Relaxed structures: Ge2Sc2Te5

In Ge2Sc2Te5, one Sc atom in 8 was replaced by Zn or Sn. All runs used one cell of 36 atoms, in which the atoms and the lattice relaxed.

Zn substituting for Sc in Ge2Sc2Te5 (P-3m1), 1 in 8, relaxed in rVV10:
{"group": "P3m1", "cell": {"a": 8.455, "c": 17.325}, "sites": [["Ge", "1b", "1/3", "2/3", 0.0961], ["Ge", "1c", "2/3", "1/3", 0.8816], ["Ge", "3d", 0.1657, 0.3315, 0.9], ["Ge", "3d", 0.3359, 0.168, 0.1044], ["Sc", "1a", 0, 0, 0.3185], ["Sc", "3d", 0.0017, 0.5008, 0.3199], ["Sc", "3d", 0.5023, 0.0047, 0.6869], ["Te", "1a", 0, 0, 0.0032], ["Te", "1b", "1/3", "2/3", 0.4085], ["Te", "1b", "1/3", "2/3", 0.7961], ["Te", "1c", "2/3", "1/3", 0.2113], ["Te", "1c", "2/3", "1/3", 0.5971], ["Te", "3d", 0.1668, 0.3335, 0.2122], ["Te", "3d", 0.1765, 0.3531, 0.5951], ["Te", "3d", 0.3336, 0.1668, 0.7954], ["Te", "3d", 0.334, 0.167, 0.4074], ["Te", "3d", 0.5006, 0.0013, 0.0041], ["Zn", "1a", 0, 0, 0.6118]]}

Sn substituting for Sc in Ge2Sc2Te5 (P-3m1), 1 in 8, relaxed in rVV10:
{"group": "P3m1", "cell": {"a": 8.497, "c": 17.275}, "sites": [["Ge", "1b", "1/3", "2/3", 0.0967], ["Ge", "1c", "2/3", "1/3", 0.8846], ["Ge", "3d", 0.167, 0.334, 0.9009], ["Ge", "3d", 0.3336, 0.1668, 0.1044], ["Sc", "1a", 0, 0, 0.3178], ["Sc", "3d", 0.5003, 0.0007, 0.3186], ["Sc", "3d", 0.5022, 0.0043, 0.6863], ["Sn", "1a", 0, 0, 0.6592], ["Te", "1a", 0, 0, 0.0014], ["Te", "1b", "1/3", "2/3", 0.4054], ["Te", "1b", "1/3", "2/3", 0.7944], ["Te", "1c", "2/3", "1/3", 0.2086], ["Te", "1c", "2/3", "1/3", 0.5966], ["Te", "3d", 0.1666, 0.3333, 0.2097], ["Te", "3d", 0.1808, 0.3615, 0.5898], ["Te", "3d", 0.3339, 0.167, 0.4057], ["Te", "3d", 0.3355, 0.1678, 0.7942], ["Te", "3d", 0.5004, 0.0008, 0.0022]]}
